Na2TlCl5 (I4mm)

Na2TlCl5 was built from Cs2TlCl5 (I4mm) by replacing Cs by Na.

Structure relaxed by HSE06 in the program VASP. Relaxed separately: r2SCAN (VASP) and the machine-learned potential PET-OMAD-S.

Computing times, on virtual CPUs of a shared Intel Xeon server
Method | k-points | One run
HSE06 (VASP) | 2×2×2 | 5 min on 1 CPU
r2SCAN (VASP) | 4×4×4 | 2.9 min on 2 CPUs
r2SCAN+D3(BJ) (VASP) | 4×4×4 | 8.1 min on 1 CPU
B3PW91 (VASP) | 3×3×3 | 1.7 min on 12 CPUs
PET-OMAD-S | n/a | under 1 s on 1 CPU
One run is the wall time to compute the 8-atom cell from scratch, at fixed geometry with those k-points, plus any analysis of its bands, orbitals and charges, which differs between methods. Semilocal runs correct the energies, forces and stresses of HSE06 (VASP) for a coarse k-mesh, and a single run's time leaves them out.

An atom moved by 1.4 Å as the cell relaxed, so its bonds may not be those that it was built with. A machine-learned potential finds that this structure, once disturbed, distorts and gains at least 37 meV per atom. Spin-orbit coupling is left out of the properties listed below, though the crystal holds Tl. Optical values are for the mean permittivity over polarisations, from direct transitions, broadened by 0.1 eV or more, and lack excitons, local fields and phonons. They have a k-mesh of their own (6×6×6), which can leave them a few per cent off. For HSE06 they come from its own bands, often on a coarser mesh. The onset of absorption is not the band gap. In tests on known crystals, it was typically 23% too low in PBEsol and 8% too low in r2SCAN, but 9% too high with the hybrid HSE06. The HSE06 k-mesh is coarse, which can put its gap about 0.05 eV off.

Method | Band gap (eV) | Formation energy (eV/atom) | Volume per atom (Å³) | Onset of strong absorption (10 per μm), in eV
HSE06 | 3.65 | −1.268 | 42.82 | 4.34
r2SCAN | 2.68 | −1.375 | 39.75 | 3.30
PET-OMAD-S | n/a | −1.206 | 39.15 | n/a

In HSE06 the gap is direct; the valence edge is mainly Cl p; the conduction edge is mainly Tl s and Cl p. In VASP, PBEsol gives a volume per atom of 38.79 Å³ (while in GPAW it gives 37.80 Å³). Local-orbital LDA in the program SIESTA disagrees on the volume per atom, giving 32.64 Å³. TM in the program VASP has no result, as its relaxation didn't settle in 14 steps.

At 0 K, PBEsol in the program GPAW finds it unstable, with imaginary vibration at the zone centre (down to 35i cm⁻¹).

The crystal is tetragonal (I4mm). Its primitive cell in extended XYZ format, in Å:
8
Lattice="0 6.0152 -5.3362 0 6.0152 5.3362 5.3362 -6.0152 0" pbc="T T T"
Cl 0 11.505 0
Cl 0 8.358 -2.464
Cl 2.464 8.358 0
Cl 0 8.358 2.464
Cl 2.872 2.343 0
Na 2.668 1.782 -2.668
Na 2.668 1.782 2.668
Tl 0 9.09 0